Relaxed structures: Sr2MnMoO6

In Sr2MnMoO6, every Mn atom was replaced by Ti, V or W. Each began in the structure of Sr2MnMoO6, and the atoms and the lattice relaxed within its symmetry.

Sr2VMoO6 (Fm-3m), not the ground state, unstable to distortion according to a learned potential, relaxed in PBEsol (doubtful):
{"group": "Fm-3m", "cell": {"a": 7.759}, "sites": [["Mo", "4a", 0, 0, 0], ["O", "24e", 0, 0, 0.2531], ["Sr", "8c", 0.25, 0.25, 0.25], ["V", "4b", 0, 0, 0.5]]}

Sr2TiMoO6 (Fm-3m), held on the lattice of Sr2MnMoO6, relaxed in r2SCAN:
{"group": "Fm-3m", "cell": {"a": 7.927}, "sites": [["Mo", "4a", 0, 0, 0], ["O", "24e", 0, 0, 0.2501], ["Sr", "8c", 0.25, 0.25, 0.25], ["Ti", "4b", 0, 0, 0.5]]}

Sr2TiMoO6 (Fm-3m), held on the lattice of Sr2MnMoO6, relaxed in PBEsol:
{"group": "Fm-3m", "cell": {"a": 7.708}, "sites": [["Mo", "4a", 0, 0, 0], ["O", "24e", 0, 0, 0.2508], ["Sr", "8c", 0.25, 0.25, 0.25], ["Ti", "4b", 0, 0, 0.5]]}
